AuGaCl4 (Cmmm)

This crystal was built from AuGaF4 (Cmmm; itself made from MgF2 by substitution) by replacing F by Cl.

Method
PBE+D3(BJ): plane-wave DFT (VASP), gave the structure
r2SCAN+rVV10: meta-GGA DFT (VASP), at the PBE+D3(BJ) geometry

Computing times, on virtual CPUs of a shared server
Method | k-points | One run
PBE+D3(BJ) (VASP) | 5×5×9 | 83 s on 1 CPU
r2SCAN+rVV10 (VASP) | 5×5×9 | 3.5 min on 2 CPUs
One run is the wall time to compute the 6-atom cell from scratch, at fixed geometry with those k-points, plus any analysis of its bands, orbitals and charges, which differs between methods.

A machine-learned potential finds that this structure, once disturbed, distorts and gains at least 126 meV per atom.

Structure
data_AuGaCl4
_symmetry_space_group_name_H-M 'Cmmm'
_symmetry_Int_Tables_number 65
_cell_length_a 8.394
_cell_length_b 9.428
_cell_length_c 3.62
_cell_angle_alpha 90
_cell_angle_beta 90
_cell_angle_gamma 90
loop_
_atom_site_label
_atom_site_fract_x
_atom_site_fract_y
_atom_site_fract_z
Cl1 0 0.3252 0
Cl2 0.2176 0 0.5
Ga1 0 0.5 0.5
Au1 0 0 0

Ga has 6 Cl at 2.37 to 2.45 Å; Au has 4 Cl at 2.57 Å.

Properties
Method | Band gap (eV) | Formation energy (eV/atom) | Volume per atom (Å³)
PBE+D3(BJ) | 0.06 | −0.675 | 23.87
r2SCAN+rVV10 | 0.34 | n/a | n/a

The PBE+D3(BJ) gap is so narrow that the bands may be crossed or inverted. Local-orbital LDA in the program SIESTA disagrees on the formation energy, giving −0.935 eV/atom. The hybrid HSE06@PBE in the program GPAW has no result, as it needs a gap in the underlying bands, and they have none.

Stability
At 0 K, local-orbital LDA in the program SIESTA finds it unstable, with imaginary vibration at the zone centre (down to 62i cm⁻¹).